Na3FeO3 (P21/c)

The starting structure is Materials Project mp-30947.

Method
VASP relaxed the atoms and the lattice in PBE+U, with PBE PAW potentials (O, Na_pv, Fe_pv), a 520 eV cutoff, Gaussian smearing of 0.05 eV, U = 5.3 eV on Fe d and 5×2×4 k-points along the computed cell's own vectors. r2SCAN was run once at that geometry, with no U, from the same starting spins. The spins are collinear and spin–orbit coupling is left out, so no moment has an orbital part. An atom's moment is the part within a sphere round it, so the atoms' moments needn't add up to the cell's. In a test, such moments on V to Ni lay typically 0.2 to 0.4 μB from measured ordered moments. In a test, a search of spin orders like the one below ended with antiparallel spins for three in four known antiferromagnets, and with parallel ones for seven in eight ferromagnets.

Computing times, on virtual CPUs of a shared server
Method | k-points | Work | Runs | Total CPU time
PBE+U (VASP) | 5×2×4 | 1 cell of 28 atoms, relaxed | 6 | 4.6 h
r2SCAN (VASP) | 5×2×4 | 1 cell of 28 atoms, fixed geometry | 1 | 1.7 h
A total includes any relaxation, mostly from another method's geometry, and further runs for band edges, spin states, other properties or references, whose cells and meshes can differ.

The PBE+U formation energy is against the pure elements, each relaxed by the same method but with no U on Fe. It includes the fitted corrections of Wang et al. (2021) that the Materials Project uses: −0.687 eV for each O and −2.256 eV for each Fe. In a test on known compounds, such values lay typically 0.05 eV per atom from measured enthalpies, and over 0.18 in one case of ten. It doesn't show whether the crystal is stable against other compounds.

Structure
The crystal is monoclinic (P21/c). Its 28-atom cell in POSCAR format:
Na3FeO3
1.0
5.8583 0 0.0518
0 12.7448 0
-3.3262 0 5.2662
O Na Fe
12 12 4
Direct
0.0291 0.7707 0.4528
0.9709 0.2707 0.0472
0.9709 0.2293 0.5472
0.0291 0.7293 0.9528
0.5541 0.1275 0.05
0.4459 0.6275 0.45
0.8217 0.9371 0.6967
0.1783 0.4371 0.8033
0.1783 0.0629 0.3033
0.8217 0.5629 0.1967
0.4459 0.8725 0.95
0.5541 0.3725 0.55
0.5552 0.7782 0.6955
0.4448 0.2782 0.8045
0.4448 0.2218 0.3045
0.5552 0.7218 0.1955
0.4661 0.0154 0.7207
0.5339 0.5154 0.7793
0.9286 0.5946 0.643
0.0714 0.0946 0.857
0.0714 0.4054 0.357
0.9286 0.9054 0.143
0.5339 0.9846 0.2793
0.4661 0.4846 0.2207
0.0816 0.8353 0.7566
0.9184 0.3353 0.7434
0.9184 0.1647 0.2434
0.0816 0.6647 0.2566

Spin moments in μB, in the same order of atoms:
PBE+U: 0.00 0.00 0.00 0.00 −0.17 −0.17 0.16 0.16 −0.16 −0.16 0.17 0.17 0.00 0.00 0.00 0.00 0.00 0.00 0.00 0.00 0.00 0.00 0.00 0.00 4.13 4.13 −4.13 −4.13
r2SCAN: 0.00 0.00 0.00 0.00 −0.22 −0.22 0.21 0.21 −0.21 −0.21 0.22 0.22 0.00 0.00 0.00 0.00 0.00 0.00 0.00 0.00 0.00 0.00 0.00 0.00 3.88 3.88 −3.88 −3.88

Results
Net spin moment of the 28-atom cell: PBE+U gives 0.00 μB, r2SCAN gives 0.00 μB
Formation energy: PBE+U gives −1.722 eV/atom
Volume: PBE+U gives 14.12 Å³ per atom

In PBE+U the state given has antiparallel spins that cancel, and a gap at the computed k-points. Its spins started with sizes of 5 μB on Fe. The crystal was first relaxed from a start with parallel spins, and two other patterns of signs were then tried at that geometry. The lower lay 111 meV per atom of Fe below the first state, so it was relaxed in its turn and is the one given. The first had parallel spins, with a net moment of 20.00 μB for this cell. An order that wasn't tried may lie lower. The relaxation kept the symmetry of the atoms and their starting spins. Any distortions of under 0.02 Å were then averaged out.